Ru2Co3Rh (Pmm2)

Ru2Co3Rh was built from Ir2Co3Ag (Pmm2; itself made from Ir by substitution) by replacing Ag by Rh, then replacing Ir by Ru.

The geometry is from r2SCAN (VASP, 450 eV cutoff) under symmetry constraints. Values from PBEsol (VASP) and the machine-learned potential MACE-MPA-0 follow a separate relaxation.

Computing times, on virtual CPUs of a shared AMD EPYC server
Method | k-points | One run
r2SCAN (VASP) | 15×11×5 | not given
PBEsol (VASP) | 15×11×5 | not given
MS1 (VASP) | 15×11×5 | not given
SCAN (VASP) | 15×11×5 | not given
MACE-MPA-0 | n/a | under 1 s on 1 CPU
PBEsol+DMFT (w2dynamics) | 14×10×4 | 19 min on 16 CPUs
One run is the wall time to compute the 6-atom cell from scratch, at fixed geometry with those k-points, plus any analysis of its bands, orbitals and charges, which differs between methods. DMFT's k-points and times are for primitive cells, which can have fewer atoms, and one run covers its bands and all the iterations of its loop.

r2SCAN tends to overstate a metal's moments. Optical values are for the mean permittivity over polarisations, from direct transitions, broadened by 0.1 eV or more, and lack excitons, local fields and phonons. They have a k-mesh of their own (24×18×8), which can leave them a few per cent off. Free electrons have Gaussian fillings of 0.2 eV here, and an assumed damping of 0.1 eV. In tests on known metals, the reflectance of orange or red light was typically 5 points off, but up to 30 in coloured ones such as copper and gold. Bulk Ru2Co3Rh was computed with parallel spins. At its relaxed geometry under PBEsol, one antiparallel start ends about 30 meV per magnetic atom higher, and no other order was tried. That test may not hold for r2SCAN, which finds much larger moments.

Method | Formation energy (eV/atom) | Spin moment per atom (μB) | Volume per atom (Å³) | Reflectance at 589 nm (%)
r2SCAN | 0.111 | 1.17 | 12.59 | 69.3
PBEsol | 0.124 | 0.62 | 11.92 | 76.0
MACE-MPA-0 | 0.131 | n/a | 12.68 | n/a

It has no band gap in r2SCAN, and the states at the Fermi level are mainly Co d and Ru d. In Quantum ESPRESSO, PBEsol gives a spin moment per atom of 0.77 μB (while in VASP it gives 0.62 μB). Dynamical mean-field theory (PBEsol+DMFT in w2dynamics; U = 7.3 eV and J = 0.88 eV on Co d; U = 4.5 eV and J = 0.67 eV on Rh d; U = 4.7 eV and J = 0.62 eV on Ru d) describes the paramagnet at 600 K. Such results depend on U and J. The paramagnet is a Fermi liquid. It has a mass enhancement of 2.0 and unscreened d moments of up to 0.8 μB.

At 0 K, MACE-MPA-0 finds no imaginary vibration in a supercell of 48 atoms. In r2SCAN it is unstable against its elements.

data_Ru2Co3Rh
_symmetry_space_group_name_H-M 'Pmm2'
_symmetry_Int_Tables_number 25
_cell_length_a 2.662
_cell_length_b 3.62
_cell_length_c 7.837
_cell_angle_alpha 90
_cell_angle_beta 90
_cell_angle_gamma 90
loop_
_atom_site_label
_atom_site_fract_x
_atom_site_fract_y
_atom_site_fract_z
Co1 0 0 0.0083
Co2 0.5 0.5 0.1608
Co3 0.5 0.5 0.4937
Rh1 0 0 0.3305
Ru1 0 0 0.6732
Ru2 0.5 0.5 0.8335